Computed properties of La2IrPd (P4/mmm)

The starting structure is a calculated one from the Alexandria database (agm001143056).

Method
The geometry is from r2SCAN (our DFT code, 500 eV cutoff) under symmetry constraints. Single-point runs followed with the hybrid HSE06 (our DFT code). Values from PBEsol (our DFT code) follow a separate relaxation.

Computing times, on virtual CPUs of a shared AMD EPYC server
Method | k-points | One run
r2SCAN (our DFT code) | 11×11×6 | 57 s on 1 CPU
PBEsol (our DFT code) | 11×11×6 | 38 s on 1 CPU
r2SCAN+SOC (our DFT code) | 11×11×6 | 82 s on 1 CPU
HSE06 (our DFT code) | 10×10×6 | 63 s on 6 CPUs
HSEsol (our DFT code) | 10×10×6 | 61 s on 6 CPUs
One run is the wall time to compute the 4-atom cell from scratch, at fixed geometry with those k-points, plus any analysis of its bands, orbitals and charges, which differs between methods.

HSE06 tends to make a metal's bands too wide and its moments too large, so a GGA is often nearer to measurement. The density of states is a broadened average over interpolated bands, and can be 20% or more from the value at the Fermi level itself.

Structure
data_La2IrPd
_symmetry_space_group_name_H-M 'P4/mmm'
_symmetry_Int_Tables_number 123
_cell_length_a 3.618
_cell_length_b 3.618
_cell_length_c 7.299
_cell_angle_alpha 90
_cell_angle_beta 90
_cell_angle_gamma 90
loop_
_atom_site_label
_atom_site_fract_x
_atom_site_fract_y
_atom_site_fract_z
Pd1 0.5 0.5 0.5
La1 0 0 0.2367
Ir1 0.5 0.5 0

Stability
At 0 K, PBEsol finds no imaginary vibration at the zone centre, though the machine-learned potential PET-OMAD-S finds a vibration that is very soft or unstable.

Properties
Property | Method and value
Formation energy (eV/atom) | r2SCAN gives −0.748, PBEsol gives −0.636
Volume per atom (Å³) | r2SCAN gives 23.89, PBEsol gives 22.92
Bulk modulus (GPa) | PBEsol gives 92
Density of states at E_F (states/eV per atom) | r2SCAN gives 0.55, HSE06 gives 0.39, PBEsol gives 0.61
Shear modulus (GPa) | PBEsol gives 20

It has no band gap in r2SCAN. It has none in HSE06 or HSEsol either. r2SCAN in the program GPAW has no result, as it didn't converge within the allowed steps. PBEsol in the program GPAW has no result, as it didn't converge within the allowed steps.